Nd2Fe13Co4B2 (C2/m)

The starting structure is that of Tb2Fe17C2 (C2/m), with Tb replaced by Nd, the Fe on one of its sites replaced by Co, and C replaced by B.

VASP relaxed the atoms and the lattice in PBE, with PBE PAW potentials (B, Fe_pv, Co, Nd_3), a 520 eV cutoff, Gaussian smearing of 0.1 eV and 4×4×4 k-points along the computed cell's own vectors. The spins are collinear and spin–orbit coupling is left out, so no moment has an orbital part. An atom's moment is the part within a sphere round it, so the atoms' moments needn't add up to the cell's. In a test, such moments on V to Ni lay typically 0.2 to 0.4 μB from measured ordered moments.

Computing times, on virtual CPUs of a shared Intel Xeon server
Method | k-points | Work | Runs | Total CPU time
PBE (VASP) | 4×4×4 | 1 cell of 21 atoms, relaxed | 2 | 2.2 h
A total includes any relaxation, mostly from another method's geometry, and further runs for band edges, spin states, other properties or references, whose cells and meshes can differ.

The 4f electrons of Nd are frozen in the core, as in Nd³⁺, so no computed moment includes theirs. By Hund's rules the free ion has 3.27 μB, from spin and orbit together, and a crystal's field can lower that. The PBE formation energy is against the pure elements, each relaxed by the same method, and has no fitted corrections. In a test on known compounds, such values lay typically 0.05 eV per atom from measured enthalpies, and over 0.18 in one case of ten. It doesn't show whether the crystal is stable against other compounds.

The crystal is monoclinic, C2/m (No. 12), with a = 9.665 Å, b = 8.696 Å, c = 6.547 Å, β = 98.2°. These and the sites are of the conventional cell, and the computed one has 21 atoms.

Element | Site | Position | Spin moment in PBE, without the 4f electrons of Nd (μB)
B | 4f | 1/4, 1/4, 1/2 | −0.14
Fe | 4i | 0.0963, 0, 0.9032 | 2.65
Fe | 4i | 0.3368, 0, 0.1520 | 2.59
Fe | 4g | 0, 0.2795, 0 | 2.40
Fe | 8j | 0.1377, 0.1387, 0.2785 | 1.86
Fe | 2c | 0, 0, 1/2 | 2.57
Fe | 4e | 1/4, 1/4, 0 | 2.39
Co | 8j | 0.4005, 0.2569, 0.3351 | 1.23
Nd | 4i | 0.6447, 0, 0.3256 | −0.23

Net spin moment of the 21-atom cell, without the 4f electrons of Nd: PBE gives 33.26 μB
Formation energy: PBE gives −0.031 eV/atom
Volume: PBE gives 12.96 Å³ per atom

In PBE the state given has parallel spins, and no gap or one of under 0.1 eV. Its spins started with sizes of 3 μB on Fe and 2.5 μB on Co. The crystal was relaxed from a start with parallel spins. No other order was tried, so the true one is left open. The relaxation kept the symmetry of the atoms and their starting spins. Any distortions of under 0.02 Å were then averaged out.